Relaxed structures: SnSi3

Films of SnSi3 with (100) faces were cut to different thicknesses. Hydrogen caps every broken bond. The in-plane lattice was held at the bulk's, and all atoms relaxed.

SnSi3 (Pmmn), relaxed in HSE06:
{"group": "Pmmn", "origin": 2, "cell": {"a": 4.031, "b": 8.075, "c": 5.735}, "sites": [["Si", "2a", 0.25, 0.25, 0.6625], ["Si", "4e", 0.25, 0.0067, 0.8868], ["Sn", "2b", 0.25, 0.75, 0.6125]]}

SnSi3 (Pmmn), relaxed in r2SCAN+rVV10:
{"group": "Pmmn", "origin": 2, "cell": {"a": 4.025, "b": 8.067, "c": 5.728}, "sites": [["Si", "2a", 0.25, 0.25, 0.6627], ["Si", "4e", 0.25, 0.0069, 0.8869], ["Sn", "2b", 0.25, 0.75, 0.6127]]}

The (100) surface of SnSi3 (Pmmn), 6.0 Å film, hydrogen-capped, relaxed in HSE06:
20
Lattice="8.0752 0 0 0 5.7353 0 0 0 19.7813" pbc="T T F"
H 0 2.575 6.381
H 4.038 2.945 6.594
H 2.011 0.217 6.782
H 6.064 0.217 6.782
Sn 0 3.477 7.844
Si 4.038 3.748 7.853
Si 2.074 5.019 7.948
Si 6.001 5.019 7.948
Si 1.967 0.595 9.891
Si 6.108 0.595 9.891
Si 0 1.889 9.891
Sn 4.038 2.161 9.891
Si 2.074 5.019 11.833
Si 6.001 5.019 11.833
Sn 0 3.477 11.938
Si 4.038 3.748 11.928
H 2.011 0.217 12.999
H 6.064 0.217 12.999
H 4.038 2.945 13.187
H 0 2.575 13.401

The (100) surface of SnSi3 (Pmmn), 6.0 Å film, hydrogen-capped, relaxed in PBEsol:
20
Lattice="8.0671 0 0 0 5.7197 0 0 0 19.7813" pbc="T T F"
H 0 2.555 6.382
H 4.034 2.92 6.587
H 2 0.233 6.778
H 6.067 0.233 6.778
Sn 0 3.465 7.851
Si 4.034 3.739 7.852
Si 2.07 5.006 7.95
Si 5.997 5.006 7.95
Si 1.967 0.592 9.891
Si 6.1 0.592 9.891
Si 0 1.88 9.891
Sn 4.034 2.159 9.891
Si 2.07 5.006 11.831
Si 5.997 5.006 11.831
Sn 0 3.465 11.93
Si 4.034 3.739 11.929
H 2 0.233 13.003
H 6.067 0.233 13.003
H 4.034 2.92 13.194
H 0 2.555 13.399

The (100) surface of SnSi3 (Pmmn), 6.0 Å film, hydrogen-capped, relaxed in r2SCAN:
20
Lattice="8.0863 0 0 0 5.7415 0 0 0 19.7813" pbc="T T F"
H 0 2.58 6.378
H 4.043 2.95 6.593
H 2.015 0.218 6.784
H 6.071 0.218 6.784
Sn 0 3.481 7.844
Si 4.043 3.753 7.852
Si 2.078 5.024 7.948
Si 6.008 5.024 7.948
Si 1.969 0.594 9.891
Si 6.118 0.594 9.891
Si 0 1.886 9.891
Sn 4.043 2.162 9.891
Si 2.078 5.024 11.833
Si 6.008 5.024 11.833
Sn 0 3.481 11.937
Si 4.043 3.753 11.93
H 2.015 0.218 12.998
H 6.071 0.218 12.998
H 4.043 2.95 13.188
H 0 2.58 13.403

The (100) surface of SnSi3 (Pmmn), 8.1 Å film, hydrogen-capped, relaxed in HSE06:
24
Lattice="8.0752 0 0 0 5.7353 0 0 0 21.7942" pbc="T T F"
H 0 2.681 6.33
H 4.038 3.023 6.573
H 2.015 0.297 6.82
H 6.06 0.297 6.82
Sn 0 3.541 7.818
Si 4.038 3.809 7.843
Si 2.076 5.078 7.969
Si 5.999 5.078 7.969
Si 1.967 0.652 9.918
Si 6.108 0.652 9.918
Si 0 1.944 9.853
Sn 4.038 2.223 9.88
Sn 0 3.512 11.914
Si 4.038 3.792 11.941
Si 2.071 5.083 11.876
Si 6.005 5.083 11.876
Si 1.962 0.658 13.825
Si 6.113 0.658 13.825
Si 0 1.926 13.951
Sn 4.038 2.194 13.976
H 2.023 5.438 14.974
H 6.053 5.438 14.974
H 0 2.712 15.221
H 4.038 3.054 15.464

The (100) surface of SnSi3 (Pmmn), 8.1 Å film, hydrogen-capped, relaxed in PBEsol:
24
Lattice="8.0671 0 0 0 5.7197 0 0 0 21.7942" pbc="T T F"
H 0 2.66 6.334
H 4.034 3.004 6.563
H 2.002 0.314 6.819
H 6.066 0.314 6.819
Sn 0 3.529 7.828
Si 4.034 3.8 7.842
Si 2.072 5.065 7.974
Si 5.995 5.065 7.974
Si 1.965 0.65 9.92
Si 6.102 0.65 9.92
Si 0 1.936 9.858
Sn 4.034 2.219 9.878
Sn 0 3.501 11.916
Si 4.034 3.783 11.937
Si 2.068 5.07 11.874
Si 5.999 5.07 11.874
Si 1.962 0.655 13.82
Si 6.105 0.655 13.82
Si 0 1.92 13.952
Sn 4.034 2.191 13.967
H 2.032 5.405 14.975
H 6.035 5.405 14.975
H 0 2.716 15.231
H 4.034 3.06 15.46

The (100) surface of SnSi3 (Pmmn), 8.1 Å film, hydrogen-capped, relaxed in r2SCAN:
24
Lattice="8.0863 0 0 0 5.7415 0 0 0 21.7942" pbc="T T F"
H 0 2.689 6.325
H 4.043 3.032 6.569
H 2.018 0.3 6.821
H 6.068 0.3 6.821
Sn 0 3.547 7.817
Si 4.043 3.816 7.84
Si 2.08 5.085 7.969
Si 6.006 5.085 7.969
Si 1.968 0.653 9.918
Si 6.118 0.653 9.918
Si 0 1.943 9.852
Sn 4.043 2.225 9.878
Sn 0 3.516 11.916
Si 4.043 3.798 11.942
Si 2.075 5.089 11.876
Si 6.011 5.089 11.876
Si 1.963 0.657 13.825
Si 6.124 0.657 13.825
Si 0 1.925 13.954
Sn 4.043 2.195 13.977
H 2.025 5.441 14.973
H 6.061 5.441 14.973
H 0 2.71 15.225
H 4.043 3.053 15.469

The (100) surface of SnSi3 (Pmmn), 10.1 Å film, hydrogen-capped, relaxed in HSE06:
28
Lattice="8.0752 0 0 0 5.7353 0 0 0 23.807" pbc="T T F"
H 0 2.643 6.314
H 4.038 3.001 6.54
H 2.009 0.257 6.848
H 6.066 0.257 6.848
Sn 0 3.487 7.811
Si 4.038 3.758 7.827
Si 2.075 5.023 7.985
Si 6.001 5.023 7.985
Si 0 1.886 9.842
Si 1.965 0.595 9.938
Si 6.11 0.595 9.938
Sn 4.038 2.163 9.854
Sn 0 3.448 11.904
Si 4.038 3.736 11.904
Si 2.07 5.026 11.904
Si 6.005 5.026 11.904
Si 1.965 0.595 13.869
Si 6.11 0.595 13.869
Si 0 1.886 13.965
Sn 4.038 2.163 13.953
Si 2.075 5.023 15.822
Si 6.001 5.023 15.822
Sn 0 3.487 15.996
Si 4.038 3.758 15.98
H 2.009 0.257 16.959
H 6.066 0.257 16.959
H 4.038 3.001 17.267
H 0 2.643 17.493

The (100) surface of SnSi3 (Pmmn), 10.1 Å film, hydrogen-capped, relaxed in PBEsol:
28
Lattice="8.0671 0 0 0 5.7197 0 0 0 23.807" pbc="T T F"
H 0 2.624 6.316
H 4.034 2.981 6.531
H 1.996 0.275 6.851
H 6.071 0.275 6.851
Sn 0 3.474 7.82
Si 4.034 3.749 7.827
Si 2.071 5.009 7.992
Si 5.996 5.009 7.992
Si 0 1.878 9.846
Si 1.964 0.592 9.943
Si 6.103 0.592 9.943
Sn 4.034 2.158 9.854
Sn 0 3.438 11.904
Si 4.034 3.725 11.904
Si 2.069 5.01 11.904
Si 5.998 5.01 11.904
Si 1.964 0.592 13.864
Si 6.103 0.592 13.864
Si 0 1.878 13.962
Sn 4.034 2.158 13.953
Si 2.071 5.009 15.815
Si 5.996 5.009 15.815
Sn 0 3.474 15.987
Si 4.034 3.749 15.98
H 1.996 0.275 16.956
H 6.071 0.275 16.956
H 4.034 2.981 17.276
H 0 2.624 17.491

The (100) surface of SnSi3 (Pmmn), 10.1 Å film, hydrogen-capped, relaxed in r2SCAN:
28
Lattice="8.0863 0 0 0 5.7415 0 0 0 23.807" pbc="T T F"
H 0 2.65 6.308
H 4.043 3.008 6.535
H 2.012 0.259 6.849
H 6.074 0.259 6.849
Sn 0 3.491 7.809
Si 4.043 3.764 7.823
Si 2.079 5.028 7.984
Si 6.007 5.028 7.984
Si 0 1.884 9.84
Si 1.966 0.594 9.938
Si 6.12 0.594 9.938
Sn 4.043 2.163 9.851
Sn 0 3.451 11.904
Si 4.043 3.74 11.904
Si 2.075 5.03 11.904
Si 6.011 5.03 11.904
Si 1.966 0.594 13.869
Si 6.12 0.594 13.869
Si 0 1.884 13.967
Sn 4.043 2.163 13.956
Si 2.079 5.028 15.823
Si 6.007 5.028 15.823
Sn 0 3.491 15.998
Si 4.043 3.764 15.984
H 2.012 0.259 16.958
H 6.074 0.259 16.958
H 4.043 3.008 17.272
H 0 2.65 17.499

The (100) surface of SnSi3 (Pmmn), 12.1 Å film, hydrogen-capped, relaxed in HSE06:
32
Lattice="8.0752 0 0 0 5.7353 0 0 0 25.8199" pbc="T T F"
H 0 2.718 6.294
H 4.038 3.07 6.53
H 2.009 0.323 6.867
H 6.066 0.323 6.867
Sn 0 3.545 7.801
Si 4.038 3.816 7.824
Si 2.075 5.079 7.996
Si 6.001 5.079 7.996
Si 0 1.941 9.828
Sn 4.038 2.216 9.845
Si 1.964 0.651 9.951
Si 6.111 0.651 9.951
Sn 0 3.507 11.882
Si 4.038 3.794 11.889
Si 2.071 5.083 11.922
Si 6.004 5.083 11.922
Si 1.966 0.653 13.898
Si 6.109 0.653 13.898
Si 0 1.941 13.931
Sn 4.038 2.228 13.938
Si 2.073 5.084 15.868
Si 6.002 5.084 15.868
Sn 0 3.519 15.975
Si 4.038 3.794 15.992
Si 1.963 0.657 17.824
Si 6.112 0.657 17.824
Si 0 1.919 17.996
Sn 4.038 2.19 18.019
H 2.028 5.413 18.953
H 6.047 5.413 18.953
H 0 2.665 19.29
H 4.038 3.017 19.526

The (100) surface of SnSi3 (Pmmn), 12.1 Å film, hydrogen-capped, relaxed in PBEsol:
32
Lattice="8.0671 0 0 0 5.7197 0 0 0 25.8199" pbc="T T F"
H 0 2.702 6.296
H 4.034 3.054 6.52
H 1.995 0.342 6.874
H 6.072 0.342 6.874
Sn 0 3.532 7.811
Si 4.034 3.808 7.824
Si 2.071 5.066 8.006
Si 5.996 5.066 8.006
Si 0 1.933 9.832
Sn 4.034 2.211 9.844
Si 1.963 0.648 9.96
Si 6.104 0.648 9.96
Sn 0 3.498 11.883
Si 4.034 3.784 11.888
Si 2.07 5.068 11.925
Si 5.997 5.068 11.925
Si 1.964 0.651 13.894
Si 6.104 0.651 13.894
Si 0 1.936 13.932
Sn 4.034 2.222 13.937
Si 2.071 5.072 15.86
Si 5.997 5.072 15.86
Sn 0 3.509 15.975
Si 4.034 3.787 15.987
Si 1.963 0.654 17.813
Si 6.104 0.654 17.813
Si 0 1.911 17.996
Sn 4.034 2.187 18.009
H 2.038 5.377 18.946
H 6.029 5.377 18.946
H 0 2.665 19.3
H 4.034 3.018 19.524

The (100) surface of SnSi3 (Pmmn), 12.1 Å film, hydrogen-capped, relaxed in r2SCAN:
32
Lattice="8.0863 0 0 0 5.7415 0 0 0 25.8199" pbc="T T F"
H 0 2.727 6.286
H 4.043 3.08 6.523
H 2.012 0.326 6.867
H 6.074 0.326 6.867
Sn 0 3.55 7.798
Si 4.043 3.824 7.818
Si 2.079 5.086 7.995
Si 6.007 5.086 7.995
Si 0 1.941 9.824
Sn 4.043 2.218 9.841
Si 1.966 0.651 9.95
Si 6.121 0.651 9.95
Sn 0 3.511 11.881
Si 4.043 3.8 11.888
Si 2.076 5.089 11.922
Si 6.01 5.089 11.922
Si 1.967 0.653 13.898
Si 6.119 0.653 13.898
Si 0 1.941 13.932
Sn 4.043 2.23 13.939
Si 2.077 5.09 15.87
Si 6.009 5.09 15.87
Sn 0 3.523 15.979
Si 4.043 3.801 15.995
Si 1.964 0.656 17.825
Si 6.122 0.656 17.825
Si 0 1.918 18.002
Sn 4.043 2.191 18.022
H 2.031 5.415 18.952
H 6.055 5.415 18.952
H 0 2.661 19.297
H 4.043 3.014 19.534

The (100) surface of SnSi3 (Pmmn), 12.1 Å film, hydrogen-capped, relaxed in r2SCAN+rVV10:
32
Lattice="8.0674 0 0 0 5.7278 0 0 0 25.8199" pbc="T T F"
H 0 2.709 6.296
H 4.034 3.063 6.527
H 2.004 0.337 6.875
H 6.063 0.337 6.875
Sn 0 3.539 7.805
Si 4.034 3.812 7.82
Si 2.073 5.076 7.999
Si 5.994 5.076 7.999
Si 0 1.937 9.831
Sn 4.034 2.215 9.845
Si 1.962 0.649 9.956
Si 6.105 0.649 9.956
Sn 0 3.503 11.883
Si 4.034 3.79 11.889
Si 2.071 5.076 11.924
Si 5.997 5.076 11.924
Si 1.963 0.651 13.896
Si 6.105 0.651 13.896
Si 0 1.938 13.93
Sn 4.034 2.225 13.937
Si 2.072 5.078 15.864
Si 5.996 5.078 15.864
Sn 0 3.513 15.975
Si 4.034 3.791 15.989
Si 1.96 0.651 17.821
Si 6.107 0.651 17.821
Si 0 1.916 18
Sn 4.034 2.189 18.015
H 2.029 5.391 18.945
H 6.038 5.391 18.945
H 0 2.665 19.293
H 4.034 3.018 19.524
